Computed properties of InLiH2F2 (R3m)

InLiH2F2 was derived from YAgH2F2 (R3m; itself made from CaHF by substitution) by replacing Ag by Li, then replacing Y by In.

How was it computed?
Structure relaxed by PBE+D3(BJ) in the program VASP. Also run on that structure: mBJ (VASP). Relaxed separately: the machine-learned potential SevenNet-l3i5+D3(BJ).

Computing times, on virtual CPUs of a shared server
Method | k-points | One run
PBE+D3(BJ) (VASP) | 9×9×9 | 2 min on 1 CPU
mBJ (VASP) | 9×9×9 | 2.6 min on 1 CPU
SevenNet-l3i5+D3(BJ) | n/a | under 1 s on 1 CPU
One run is the wall time to compute the 6-atom cell from scratch, at fixed geometry with those k-points, plus any analysis of its bands, orbitals and charges, which differs between methods.

A machine-learned potential finds that this structure, once disturbed, distorts and gains at least 119 meV per atom.

What does the calculation predict?
Property | Method and value
Band gap (eV) | PBE+D3(BJ) gives 2.11, mBJ gives 4.87
Formation energy (eV/atom) | PBE+D3(BJ) gives −1.218, SevenNet-l3i5+D3(BJ) gives −1.180
Volume per atom (Å³) | PBE+D3(BJ) gives 11.06, SevenNet-l3i5+D3(BJ) gives 11.97
Harmonic-mean electron mass (m_e) | PBE+D3(BJ) gives 0.530, mBJ gives 0.764
Harmonic-mean hole mass (m_e) | PBE+D3(BJ) gives 0.85, mBJ gives 1.30

In PBE+D3(BJ) the gap is indirect; the valence edge is mainly H s and F p.

What is known of its stability?
At 0 K, SevenNet-l3i5+D3(BJ) finds it unstable, with imaginary vibration at the zone centre (down to 311i cm⁻¹).

Where are the atoms?
Trigonal, R3m (No. 160, hexagonal axes), with a = 3.905 Å, c = 15.073 Å
H 3a (0, 0, 0.0048), 3a (0, 0, 0.4917)
F 3a (0, 0, 0.2587), 3a (0, 0, 0.7519)
In 3a (0, 0, 0.1200)
Li 3a (0, 0, 0.6228)

Li has 4 F at 1.95 to 2.30 and 1 H at 1.97 Å; In has 4 F at 2.09 to 2.31 and 4 H at 1.74 to 2.33 Å.